Relaxed structures: Sn3GeO8

In Sn3GeO8, every Sn atom was replaced by Si, Ti or Zr. Each began in the structure of Sn3GeO8, and the atoms and the lattice relaxed within its symmetry.

Sn3GeO8 (P2), relaxed in LAK (VASP):
{"group": "P2", "cell": {"a": 4.656, "b": 5.67, "c": 5.151, "beta": 91.11}, "sites": [["Ge", "1d", 0.5, 0.3394, 0.5], ["O", "2e", 0.2229, 0.8914, 0.8355], ["O", "2e", 0.2467, 0.1196, 0.3386], ["O", "2e", 0.2746, 0.5975, 0.3341], ["O", "2e", 0.2776, 0.3878, 0.8092], ["Sn", "1a", 0, 0.1742, 0], ["Sn", "1b", 0, 0.8346, 0.5], ["Sn", "1c", 0.5, 0.6592, 0]]}

Si3GeO8 (P2), relaxed in PBEsol (Quantum ESPRESSO):
{"group": "P2", "cell": {"a": 4.137, "b": 5.11, "c": 4.563, "beta": 90.69}, "sites": [["Ge", "1d", 0.5, 0.6585, 0.5], ["O", "2e", 0.219, 0.8915, 0.6773], ["O", "2e", 0.2346, 0.1162, 0.1726], ["O", "2e", 0.2628, 0.6142, 0.1557], ["O", "2e", 0.2647, 0.3747, 0.6745], ["Si", "1a", 0, 0.8518, 0], ["Si", "1b", 0, 0.1534, 0.5], ["Si", "1c", 0.5, 0.343, 0]]}

Si3GeO8 (P2), relaxed in LAK (VASP):
{"group": "P2", "cell": {"a": 4.151, "b": 5.129, "c": 4.575, "beta": 90.73}, "sites": [["Ge", "1d", 0.5, 0.6587, 0.5], ["O", "2e", 0.2162, 0.8913, 0.678], ["O", "2e", 0.2343, 0.1174, 0.1725], ["O", "2e", 0.2633, 0.6153, 0.1544], ["O", "2e", 0.2654, 0.3732, 0.6745], ["Si", "1a", 0, 0.8513, 0], ["Si", "1b", 0, 0.1539, 0.5], ["Si", "1c", 0.5, 0.3417, 0]]}

Ti3GeO8 (P2), relaxed in PBEsol (Quantum ESPRESSO):
{"group": "P2", "cell": {"a": 4.497, "b": 5.436, "c": 4.854, "beta": 90.38}, "sites": [["Ge", "1d", 0.5, 0.3369, 0.5], ["O", "2e", 0.2236, 0.8827, 0.8325], ["O", "2e", 0.2374, 0.115, 0.333], ["O", "2e", 0.2727, 0.6078, 0.33], ["O", "2e", 0.2744, 0.3792, 0.8222], ["Ti", "1a", 0, 0.1803, 0], ["Ti", "1b", 0, 0.8362, 0.5], ["Ti", "1c", 0.5, 0.6772, 0]]}

Ti3GeO8 (P2), relaxed in LAK (VASP):
{"group": "P2", "cell": {"a": 4.533, "b": 5.5, "c": 4.922, "beta": 90.44}, "sites": [["Ge", "1d", 0.5, 0.3377, 0.5], ["O", "2e", 0.2238, 0.8831, 0.8334], ["O", "2e", 0.2373, 0.117, 0.3338], ["O", "2e", 0.2734, 0.6079, 0.3318], ["O", "2e", 0.2752, 0.3802, 0.8213], ["Ti", "1a", 0, 0.1778, 0], ["Ti", "1b", 0, 0.836, 0.5], ["Ti", "1c", 0.5, 0.6722, 0]]}

Zr3GeO8 (started in P-43m), relaxed in LAK (VASP):
{"group": "P2", "cell": {"a": 5.112, "b": 5.115, "c": 5.114, "beta": 90.03}, "sites": [["Ge", "1d", 0.5, 0.75, 0.5], ["O", "2e", 0.1992, 0.4491, 0.1991], ["O", "2e", 0.1994, 0.0508, 0.8006], ["O", "2e", 0.2959, 0.5462, 0.7036], ["O", "2e", 0.296, 0.9537, 0.296], ["Zr", "1a", 0, 0.7502, 0], ["Zr", "1b", 0, 0.2503, 0.5], ["Zr", "1c", 0.5, 0.25, 0]]}

Ti3GeO8 (P2), held on the lattice of Sn3GeO8, relaxed in PBEsol (Quantum ESPRESSO):
{"group": "P2", "cell": {"a": 4.652, "b": 5.654, "c": 5.142, "beta": 91.34}, "sites": [["Ge", "1d", 0.5, 0.3594, 0.5], ["O", "2e", 0.2183, 0.8702, 0.8297], ["O", "2e", 0.2283, 0.1172, 0.337], ["O", "2e", 0.2715, 0.3648, 0.8237], ["O", "2e", 0.2902, 0.6062, 0.3209], ["Ti", "1a", 0, 0.1809, 0], ["Ti", "1b", 0, 0.8716, 0.5], ["Ti", "1c", 0.5, 0.6714, 0]]}

Ti3GeO8 (P2), held on the lattice of Sn3GeO8, relaxed in LAK (VASP):
{"group": "P2", "cell": {"a": 4.656, "b": 5.67, "c": 5.151, "beta": 91.11}, "sites": [["Ge", "1d", 0.5, 0.3461, 0.5], ["O", "2e", 0.2193, 0.8744, 0.8328], ["O", "2e", 0.2307, 0.1226, 0.3356], ["O", "2e", 0.2773, 0.3726, 0.8239], ["O", "2e", 0.2812, 0.6133, 0.3311], ["Ti", "1a", 0, 0.1753, 0], ["Ti", "1b", 0, 0.8458, 0.5], ["Ti", "1c", 0.5, 0.667, 0]]}
